Computed properties of WCo7 (P4/mmm)

This crystal was built from MnCo7 (P4/mmm; itself made from Ni3Fe by substitution) by replacing Mn by W.

The geometry is from PBEsol (GPAW, 650 eV cutoff) under symmetry constraints. Single-point runs followed with r2SCAN (VASP) and LDA (VASP). Values from the machine-learned potential SevenNet-l3i5 follow a separate relaxation.

Computing times, on virtual CPUs of a shared server
Method | k-points | One run
PBEsol (GPAW) | 12×12×6 | 4.9 min on 8 CPUs
LDA (VASP) | 12×12×6 | not given
r2SCAN (VASP) | 12×12×6 | not given
SevenNet-l3i5 | n/a | 1.4 s on 1 CPU
One run is the wall time to compute the 8-atom cell from scratch, at fixed geometry with those k-points, plus any analysis of its bands, orbitals and charges, which differs between methods.

The density of states is a broadened average over interpolated bands, and can be 20% or more from the value at the Fermi level itself. The spins were started parallel, and another order may lie lower.

Property | Method and value
Formation energy (eV/atom) | PBEsol gives −0.002, SevenNet-l3i5 gives −0.044
Spin moment per atom (μB) | PBEsol gives 1.01, r2SCAN gives 1.08, LDA gives 0.95
Volume per atom (Å³) | PBEsol gives 10.92, SevenNet-l3i5 gives 11.44
Bulk modulus (GPa) | SevenNet-l3i5 gives 214
Density of states at E_F (states/eV per atom) | PBEsol gives 0.94, r2SCAN gives 0.74, LDA gives 1.14

It has no band gap in PBEsol, and the states at the Fermi level are mainly Co d.

At 0 K, SevenNet-l3i5 finds no imaginary vibration in a supercell of 32 atoms.

data_WCo7
_symmetry_space_group_name_H-M 'P4/mmm'
_symmetry_Int_Tables_number 123
_cell_length_a 3.534
_cell_length_b 3.534
_cell_length_c 6.995
_cell_angle_alpha 90
_cell_angle_beta 90
_cell_angle_gamma 90
loop_
_atom_site_label
_atom_site_fract_x
_atom_site_fract_y
_atom_site_fract_z
W1 0 0 0.5
Co1 0 0 0
Co2 0.5 0.5 0
Co3 0 0.5 0.2417
Co4 0.5 0.5 0.5